Relaxed structures: MgSe

In MgSe, every Se atom was replaced by O, S or Te. Each began in the structure of MgSe, and the atoms and the lattice relaxed within its symmetry.

MgSe (Fm-3m), relaxed in PBE (VASP):
{"group": "Fm-3m", "cell": {"a": 5.504}, "sites": [["Mg", "4a", 0, 0, 0], ["Se", "4b", 0, 0, 0.5]]}

MgSe (Fm-3m), relaxed in AM05 (Quantum ESPRESSO):
{"group": "Fm-3m", "cell": {"a": 5.458}, "sites": [["Mg", "4a", 0, 0, 0], ["Se", "4b", 0, 0, 0.5]]}

MgS (Fm-3m), relaxed in AM05 (Quantum ESPRESSO):
{"group": "Fm-3m", "cell": {"a": 5.196}, "sites": [["Mg", "4a", 0, 0, 0], ["S", "4b", 0, 0, 0.5]]}

MgTe (Fm-3m), relaxed in AM05 (Quantum ESPRESSO):
{"group": "Fm-3m", "cell": {"a": 5.918}, "sites": [["Mg", "4a", 0, 0, 0], ["Te", "4b", 0, 0, 0.5]]}

MgS (Fm-3m), held on the lattice of MgSe, relaxed in PBE (VASP):
{"group": "Fm-3m", "cell": {"a": 5.504}, "sites": [["Mg", "4a", 0, 0, 0], ["S", "4b", 0, 0, 0.5]]}

MgS (Fm-3m), held on the lattice of MgSe, relaxed in AM05 (Quantum ESPRESSO):
{"group": "Fm-3m", "cell": {"a": 5.458}, "sites": [["Mg", "4a", 0, 0, 0], ["S", "4b", 0, 0, 0.5]]}
